Relaxed structures: Sr2Ag3Zn4Sn

In Sr2Ag3Zn4Sn, one Zn atom in 12 (site 1 of 3) was replaced by Ni, Ga or Cd. All runs used one cell of 30 atoms, in which the atoms and the lattice relaxed.

Sr2Ag3Zn4Sn (C222), relaxed in r2SCAN:
{"group": "C222", "cell": {"a": 6.288, "b": 6.311, "c": 11.152}, "sites": [["Ag", "2a", 0, 0, 0], ["Ag", "4k", 0.25, 0.25, 0.6251], ["Sn", "2b", 0, 0.5, 0], ["Sr", "4k", 0.25, 0.25, 0.2551], ["Zn", "2c", 0, 0.5, 0.5], ["Zn", "2d", 0, 0, 0.5], ["Zn", "4k", 0.25, 0.25, 0.857]]}

Sr2Ag3Zn4Sn (C222), relaxed in PBEsol:
{"group": "C222", "cell": {"a": 6.188, "b": 6.217, "c": 11.16}, "sites": [["Ag", "2a", 0, 0, 0], ["Ag", "4k", 0.25, 0.25, 0.627], ["Sn", "2b", 0, 0.5, 0], ["Sr", "4k", 0.25, 0.25, 0.2556], ["Zn", "2c", 0, 0.5, 0.5], ["Zn", "2d", 0, 0, 0.5], ["Zn", "4k", 0.25, 0.25, 0.8564]]}

Ni substituting for Zn (site 1 of 3) in Sr2Ag3Zn4Sn (C222), 1 in 12, relaxed in r2SCAN:
{"group": "C222", "cell": {"a": 6.256, "b": 18.909, "c": 11.11}, "sites": [["Ag", "2a", 0, 0, 0], ["Ag", "4g", 0, 0.3301, 0], ["Ag", "4k", 0.25, 0.25, 0.3909], ["Ag", "8l", 0.2485, 0.4218, 0.6307], ["Ni", "2c", 0, 0.5, 0.5], ["Sn", "2b", 0, 0.5, 0], ["Sn", "4g", 0, 0.1711, 0], ["Sr", "4k", 0.25, 0.25, 0.7348], ["Sr", "8l", 0.2487, 0.4174, 0.254], ["Zn", "2d", 0, 0, 0.5], ["Zn", "4h", 0, 0.1581, 0.5], ["Zn", "4h", 0, 0.3448, 0.5], ["Zn", "4k", 0.25, 0.25, 0.1542], ["Zn", "8l", 0.25, 0.0858, 0.8613]]}

Ni substituting for Zn (site 1 of 3) in Sr2Ag3Zn4Sn (C222), 1 in 12, relaxed in PBEsol:
{"group": "C222", "cell": {"a": 6.147, "b": 18.637, "c": 11.128}, "sites": [["Ag", "2a", 0, 0, 0], ["Ag", "4g", 0, 0.3301, 0], ["Ag", "4k", 0.25, 0.25, 0.3897], ["Ag", "8l", 0.2486, 0.4222, 0.6333], ["Ni", "2c", 0, 0.5, 0.5], ["Sn", "2b", 0, 0.5, 0], ["Sn", "4g", 0, 0.1716, 0], ["Sr", "4k", 0.25, 0.25, 0.7342], ["Sr", "8l", 0.249, 0.4172, 0.2532], ["Zn", "2d", 0, 0, 0.5], ["Zn", "4h", 0, 0.1575, 0.5], ["Zn", "4h", 0, 0.3458, 0.5], ["Zn", "4k", 0.25, 0.25, 0.1553], ["Zn", "8l", 0.2496, 0.0859, 0.8611]]}

Ga substituting for Zn (site 1 of 3) in Sr2Ag3Zn4Sn (C222), 1 in 12, relaxed in r2SCAN:
{"group": "C222", "cell": {"a": 6.264, "b": 18.96, "c": 11.179}, "sites": [["Ag", "2a", 0, 0, 0], ["Ag", "4g", 0, 0.3305, 0], ["Ag", "4k", 0.25, 0.25, 0.3854], ["Ag", "8l", 0.2496, 0.4196, 0.6319], ["Ga", "2c", 0, 0.5, 0.5], ["Sn", "2b", 0, 0.5, 0], ["Sn", "4g", 0, 0.1705, 0], ["Sr", "4k", 0.25, 0.25, 0.7372], ["Sr", "8l", 0.2494, 0.4168, 0.2524], ["Zn", "2d", 0, 0, 0.5], ["Zn", "4h", 0, 0.1598, 0.5], ["Zn", "4h", 0, 0.3396, 0.5], ["Zn", "4k", 0.25, 0.25, 0.1512], ["Zn", "8l", 0.2494, 0.0856, 0.8616]]}

Ga substituting for Zn (site 1 of 3) in Sr2Ag3Zn4Sn (C222), 1 in 12, relaxed in PBEsol:
{"group": "C222", "cell": {"a": 6.16, "b": 18.684, "c": 11.197}, "sites": [["Ag", "2a", 0, 0, 0], ["Ag", "4g", 0, 0.3312, 0], ["Ag", "4k", 0.25, 0.25, 0.3807], ["Ag", "8l", 0.2493, 0.4191, 0.6323], ["Ga", "2c", 0, 0.5, 0.5], ["Sn", "2b", 0, 0.5, 0], ["Sn", "4g", 0, 0.1699, 0], ["Sr", "4k", 0.25, 0.25, 0.7384], ["Sr", "8l", 0.2497, 0.4167, 0.2531], ["Zn", "2d", 0, 0, 0.5], ["Zn", "4h", 0, 0.1611, 0.5], ["Zn", "4h", 0, 0.3381, 0.5], ["Zn", "4k", 0.25, 0.25, 0.15], ["Zn", "8l", 0.2494, 0.0851, 0.86]]}

Cd substituting for Zn (site 1 of 3) in Sr2Ag3Zn4Sn (C222), 1 in 12, relaxed in r2SCAN:
{"group": "C222", "cell": {"a": 6.314, "b": 18.958, "c": 11.224}, "sites": [["Ag", "2a", 0, 0, 0], ["Ag", "4g", 0, 0.3345, 0], ["Ag", "4k", 0.25, 0.25, 0.368], ["Ag", "8l", 0.2375, 0.0883, 0.6277], ["Cd", "2c", 0, 0.5, 0.5], ["Sn", "2b", 0, 0.5, 0], ["Sn", "4g", 0, 0.1655, 0], ["Sr", "4k", 0.25, 0.25, 0.75], ["Sr", "8l", 0.249, 0.416, 0.2534], ["Zn", "2d", 0, 0, 0.5], ["Zn", "4h", 0, 0.1726, 0.5], ["Zn", "4h", 0, 0.3306, 0.5], ["Zn", "4k", 0.25, 0.25, 0.1382], ["Zn", "8l", 0.2489, 0.0827, 0.8576]]}

Cd substituting for Zn (site 1 of 3) in Sr2Ag3Zn4Sn (C222), 1 in 12, relaxed in PBEsol:
{"group": "C222", "cell": {"a": 6.187, "b": 18.633, "c": 11.289}, "sites": [["Ag", "2a", 0, 0, 0], ["Ag", "4g", 0, 0.3338, 0], ["Ag", "4k", 0.25, 0.25, 0.3675], ["Ag", "8l", 0.2375, 0.0879, 0.631], ["Cd", "2c", 0, 0.5, 0.5], ["Sn", "2b", 0, 0.5, 0], ["Sn", "4g", 0, 0.1662, 0], ["Sr", "4k", 0.25, 0.25, 0.7484], ["Sr", "8l", 0.248, 0.4163, 0.2535], ["Zn", "2d", 0, 0, 0.5], ["Zn", "4h", 0, 0.1713, 0.5], ["Zn", "4h", 0, 0.3317, 0.5], ["Zn", "4k", 0.25, 0.25, 0.1409], ["Zn", "8l", 0.2488, 0.083, 0.8575]]}
